Relaxed structures: ScAlTa2O8

In ScAlTa2O8, every Sc atom was replaced by La or Lu. Each began in the structure of ScAlTa2O8, and the atoms and the lattice relaxed within its symmetry.

ScAlTa2O8 (P2/m), relaxed in PBEsol:
{"group": "P2/m", "cell": {"a": 4.637, "b": 3.052, "c": 9.362, "beta": 91.17}, "sites": [["Al", "1h", 0.5, 0.5, 0.5], ["O", "2m", 0.2896, 0, 0.8948], ["O", "2m", 0.3092, 0, 0.4068], ["O", "2n", 0.1889, 0.5, 0.1671], ["O", "2n", 0.2048, 0.5, 0.6416], ["Sc", "1e", 0.5, 0.5, 0], ["Ta", "2m", 0.002, 0, 0.7378]]}

ScAlTa2O8 (P2/m), relaxed in r2SCAN+rVV10:
{"group": "P2/m", "cell": {"a": 4.621, "b": 3.058, "c": 9.341, "beta": 91.02}, "sites": [["Al", "1h", 0.5, 0.5, 0.5], ["O", "2m", 0.2887, 0, 0.8944], ["O", "2m", 0.309, 0, 0.4072], ["O", "2n", 0.1891, 0.5, 0.1677], ["O", "2n", 0.2061, 0.5, 0.641], ["Sc", "1e", 0.5, 0.5, 0], ["Ta", "2m", 0.0023, 0, 0.7371]]}

LaAlTa2O8 (P2/m), unstable to distortion according to a learned potential, relaxed in PBEsol:
{"group": "P2/m", "cell": {"a": 4.705, "b": 3.132, "c": 9.953, "beta": 90.38}, "sites": [["Al", "1h", 0.5, 0.5, 0.5], ["La", "1e", 0.5, 0.5, 0], ["O", "2m", 0.2445, 0, 0.8767], ["O", "2m", 0.3094, 0, 0.4147], ["O", "2n", 0.1947, 0.5, 0.1972], ["O", "2n", 0.2088, 0.5, 0.6322], ["Ta", "2m", 0.0014, 0, 0.2821]]}

LaAlTa2O8 (P2/m), unstable to distortion according to a learned potential, relaxed in r2SCAN+rVV10:
{"group": "P2/m", "cell": {"a": 4.673, "b": 3.136, "c": 9.985, "beta": 90.19}, "sites": [["Al", "1h", 0.5, 0.5, 0.5], ["La", "1e", 0.5, 0.5, 0], ["O", "2m", 0.2394, 0, 0.8765], ["O", "2m", 0.3076, 0, 0.4162], ["O", "2n", 0.1988, 0.5, 0.1997], ["O", "2n", 0.2117, 0.5, 0.6325], ["Ta", "2m", 0.0015, 0, 0.2831]]}

LuAlTa2O8 (P2/m), relaxed in PBEsol:
{"group": "P2/m", "cell": {"a": 4.669, "b": 3.093, "c": 9.517, "beta": 90.82}, "sites": [["Al", "1h", 0.5, 0.5, 0.5], ["Lu", "1e", 0.5, 0.5, 0], ["O", "2m", 0.2737, 0, 0.8887], ["O", "2m", 0.3106, 0, 0.4088], ["O", "2n", 0.1898, 0.5, 0.1766], ["O", "2n", 0.2044, 0.5, 0.6378], ["Ta", "2m", 0.0012, 0, 0.7311]]}

LuAlTa2O8 (P2/m), relaxed in r2SCAN+rVV10:
{"group": "P2/m", "cell": {"a": 4.65, "b": 3.097, "c": 9.502, "beta": 90.71}, "sites": [["Al", "1h", 0.5, 0.5, 0.5], ["Lu", "1e", 0.5, 0.5, 0], ["O", "2m", 0.2727, 0, 0.8885], ["O", "2m", 0.31, 0, 0.4093], ["O", "2n", 0.1903, 0.5, 0.1773], ["O", "2n", 0.2063, 0.5, 0.6375], ["Ta", "2m", 0.0017, 0, 0.7305]]}

LuAlTa2O8 (P2/m), held on the lattice of ScAlTa2O8, relaxed in r2SCAN:
{"group": "P2/m", "cell": {"a": 4.635, "b": 3.061, "c": 9.366, "beta": 91.12}, "sites": [["Al", "1h", 0.5, 0.5, 0.5], ["Lu", "1e", 0.5, 0.5, 0], ["O", "2m", 0.269, 0, 0.8904], ["O", "2m", 0.3129, 0, 0.4094], ["O", "2n", 0.1935, 0.5, 0.1769], ["O", "2n", 0.2061, 0.5, 0.637], ["Ta", "2m", 0.0008, 0, 0.7304]]}

LuAlTa2O8 (P2/m), held on the lattice of ScAlTa2O8, relaxed in PBEsol:
{"group": "P2/m", "cell": {"a": 4.637, "b": 3.052, "c": 9.362, "beta": 91.17}, "sites": [["Al", "1h", 0.5, 0.5, 0.5], ["Lu", "1e", 0.5, 0.5, 0], ["O", "2m", 0.2681, 0, 0.8914], ["O", "2m", 0.3135, 0, 0.4091], ["O", "2n", 0.1952, 0.5, 0.1765], ["O", "2n", 0.2051, 0.5, 0.6374], ["Ta", "2m", 0.0001, 0, 0.7311]]}

LuAlTa2O8 (P2/m), held on the lattice of ScAlTa2O8, relaxed in r2SCAN+rVV10:
{"group": "P2/m", "cell": {"a": 4.621, "b": 3.058, "c": 9.342, "beta": 91.03}, "sites": [["Al", "1h", 0.5, 0.5, 0.5], ["Lu", "1e", 0.5, 0.5, 0], ["O", "2m", 0.2668, 0, 0.8916], ["O", "2m", 0.3122, 0, 0.4098], ["O", "2n", 0.1957, 0.5, 0.1774], ["O", "2n", 0.2074, 0.5, 0.6375], ["Ta", "2m", 0.0007, 0, 0.7306]]}
